Monoclinic Y6ScAlN8 from first principles

The starting structure is that of Y3ScN4 (R-3m), with half of the Sc replaced by Al in one ordered arrangement.

The DFT code relaxed the cell in PBEsol, with the DFT code's soft PAW datasets, plane waves to 420 eV, Gaussian smearing of 0.02 eV. That geometry also served for the hybrid B3LYP+D3(BJ). A copy was also relaxed with the machine-learned potential PET-MAD-S 1.6+D3(BJ).

Computing times, on virtual CPUs of a shared Intel Xeon (Granite Rapids) server
Method | k-points | One run
PBEsol | 7×4×7 | 2.5 min on 1 CPU
r2SCAN | 7×4×7 | 94 s on 1 CPU
B3LYP+D3(BJ) | 4×2×4 | 4.8 min on 2 CPUs
PET-MAD-S 1.6+D3(BJ) | n/a | under 1 s on 1 CPU
One run is the wall time to compute the 16-atom cell from scratch, at fixed geometry with those k-points, plus any analysis of its bands, orbitals and charges, which differs between methods.

The crystal is monoclinic (C2/m). Its primitive cell in POSCAR format:
Y6ScAlN8
1.0
0 3.3404 0
-0.5304 0 5.792
10.919 -1.6702 -0.0405
N Al Sc Y
8 1 1 6
Direct
0.5535 0.1752 0.1069
0.185 0.0613 0.3699
0.9438 0.3157 0.8877
0.3156 0.4416 0.6312
0.0562 0.6843 0.1123
0.6844 0.5584 0.3688
0.4465 0.8248 0.8931
0.815 0.9387 0.6301
0 0 0
0.5 0.5 0
0.3809 0.1281 0.7617
0.7502 0.2502 0.5004
0.1193 0.3686 0.2387
0.8807 0.6314 0.7613
0.2498 0.7498 0.4996
0.6191 0.8719 0.2383

Y has 6 N at 2.36 to 2.42 Å; Sc has 6 N at 2.28 to 2.31 Å; Al has 6 N at 2.23 to 2.30 Å.

At 0 K, PBEsol finds it unstable, with imaginary vibration at the zone centre (down to 38i cm⁻¹).

Property | PBEsol | B3LYP+D3(BJ) | PET-MAD-S 1.6+D3(BJ)
Band gap (eV) | 0.12 | 1.64 | n/a
Formation energy (eV/atom) | −1.698 | n/a | −1.921
Volume per atom (Å³) | 13.20 | n/a | 13.36
Bulk modulus (GPa) | 178 | n/a | 164
Shear modulus (GPa) | 115 | n/a | 109